Magnetic moments of Ho2GdOsNi (C2/m)

The starting structure is that of Ho3Ni2 (C2/m), with the Ho on one of its sites replaced by Gd, and the Ni on one of its sites replaced by Os.

VASP relaxed the atoms and the lattice in PBE+U, with PBE PAW potentials (Ni_pv, Gd, Ho_3, Os), a 520 eV cutoff, Gaussian smearing of 0.1 eV, U = 6 eV on Gd f and 7×7×3 k-points along the computed cell's own vectors. The spins are collinear and spin–orbit coupling is left out, so no moment has an orbital part. An atom's moment is the part within a sphere round it, so the atoms' moments needn't add up to the cell's. In a test, a search of spin orders like the one below ended with antiparallel spins for three in four known antiferromagnets, and with parallel ones for seven in eight ferromagnets.

Computing times, on virtual CPUs of a shared Intel Xeon server
Method | k-points | Work | Runs | Total CPU time
PBE+U (VASP) | 7×7×3 | 1 cell of 10 atoms, relaxed | 7 | 78 h
A total includes any relaxation, mostly from another method's geometry, and further runs for band edges, spin states, other properties or references, whose cells and meshes can differ.

The 4f electrons of Ho are frozen in the core, as in Ho³⁺, so no computed moment includes theirs. By Hund's rules the free ion has 10 μB, from spin and orbit together, and a crystal's field can lower that. The PBE+U formation energy is against the pure elements, each relaxed by the same method, and has no fitted corrections. In a test on known compounds, such values lay typically 0.05 eV per atom from measured enthalpies, and over 0.18 in one case of ten. It doesn't show whether the crystal is stable against other compounds.

The crystal is monoclinic (C2/m). Its 10-atom cell in fractional coordinates:
a, b, c = 4.009, 6.983, 9.384 Å; α, β, γ = 110.38°, 90°, 106.68°
Ni 0.7367 0.4733 0.2358
Ni 0.2633 0.5267 0.7642
Gd 0.3906 0.7813 0.3262
Gd 0.6094 0.2187 0.6738
Ho 0.1304 0.2609 0.9882
Ho 0.8696 0.7391 0.0118
Ho 0.1297 0.2595 0.3673
Ho 0.8703 0.7405 0.6327
Os 0.5337 0.0674 0.1471
Os 0.4663 0.9326 0.8529

Spin moments in μB, without the 4f electrons of Ho, in the same order of atoms:
PBE+U: −0.06 −0.06 7.01 7.01 0.02 0.02 0.07 0.07 −0.05 −0.05

Net spin moment of the 10-atom cell, without the 4f electrons of Ho: PBE+U gives 15.06 μB
Formation energy: PBE+U gives −0.258 eV/atom
Volume: PBE+U gives 23.44 Å³ per atom

In PBE+U the state given has parallel spins, and no gap or one of under 0.1 eV. Its spins started with sizes of 1.5 μB on Ni and 7 μB on Gd. The crystal was first relaxed from a start with the spin of Gd opposed to those of the 3d metals, and two other patterns of signs were then tried at that geometry. The first state is the one given. The nearest other had antiparallel spins that cancel, and lay 20 meV per atom of Gd above it. An order that wasn't tried may lie lower. The relaxation kept the symmetry of the atoms and their starting spins. Any distortions of under 0.02 Å were then averaged out.